Relaxed structures: CsAlMo2O8

In CsAlMo2O8, every Al atom was replaced by B or In. Each began in the structure of CsAlMo2O8, and the atoms and the lattice relaxed within its symmetry.

CsAlMo2O8 (P-3m1), relaxed in PBEsol (VASP):
{"group": "P-3m1", "cell": {"a": 5.58, "c": 7.974}, "sites": [["Al", "1b", 0, 0, 0.5], ["Cs", "1a", 0, 0, 0], ["Mo", "2d", "1/3", "2/3", 0.707], ["O", "2d", "1/3", "2/3", 0.9237], ["O", "6i", 0.1582, 0.3163, 0.6391]]}

CsInMo2O8 (P-3m1), relaxed in PBEsol (VASP):
{"group": "P-3m1", "cell": {"a": 5.876, "c": 8.038}, "sites": [["Cs", "1a", 0, 0, 0], ["In", "1b", 0, 0, 0.5], ["Mo", "2d", "1/3", "2/3", 0.7282], ["O", "2d", "1/3", "2/3", 0.9428], ["O", "6i", 0.1669, 0.3338, 0.6602]]}
